Orthorhombic Na2Pt3Te4 from first principles

This crystal was modelled from Cs2Pt3Te4 (Fmmm) by replacing Cs by Na.

How was it computed?
Structure relaxed by r2SCAN in our DFT code. Relaxed separately: PBEsol (our DFT code) and the machine-learned potential PET-MAD-S 1.6.

Computing times, on virtual CPUs of a shared AMD EPYC server
Method | k-points | One run
r2SCAN (our DFT code) | 6×6×6 | 87 s on 1 CPU
r2SCAN (VASP) | 6×6×6 | not given
PBEsol (our DFT code) | 6×6×6 | 49 s on 1 CPU
SCAN (VASP) | 6×6×6 | not given
mTASK (VASP) | 6×6×6 | not given
PET-MAD-S 1.6 | n/a | 1.2 s on 1 CPU
One run is the wall time to compute the 9-atom cell from scratch, at fixed geometry with those k-points, plus any analysis of its bands, orbitals and charges, which differs between methods.

The cell's proportions changed by 34% as it relaxed. A machine-learned potential finds that this structure, once disturbed, distorts and gains at least 22 meV per atom. The density of states is a broadened average over interpolated bands, and can be 20% or more from the value at the Fermi level itself.

What does the calculation predict?
Property | r2SCAN | PBEsol | PET-MAD-S 1.6
Formation energy (eV/atom) | −0.538 | −0.423 | −0.526
Volume per atom (Å³) | 27.12 | 25.70 | 26.65
Density of states at E_F (states/eV per atom) | 0.18 | 0.20 | n/a
Highest phonon at Γ (cm⁻¹) | n/a | 211 | 203

It has no band gap in r2SCAN, and the states at the Fermi level are mainly Te p and Pt d.

What is known of its stability?
At 0 K, PBEsol finds it unstable, with imaginary vibration at the zone centre (down to 33i cm⁻¹).

Where are the atoms?
The crystal is orthorhombic (Fmmm). Its primitive cell in JSON:
{"lattice_angstrom": [[0.0, 6.7512, 6.3117], [2.8637, 0.0, 6.3117], [2.8637, 6.7512, 0.0]], "species": ["Te", "Te", "Te", "Te", "Na", "Na", "Pt", "Pt", "Pt"], "fractional": [[0.2838, 0.9914, 0.0086], [0.7162, 0.0086, 0.9914], [0.9914, 0.2838, 0.7162], [0.0086, 0.7162, 0.2838], [0.3696, 0.3696, 0.6304], [0.6304, 0.6304, 0.3696], [0.0, 0.0, 0.0], [0.0, 0.0, 0.5], [0.5, 0.5, 0.0]]}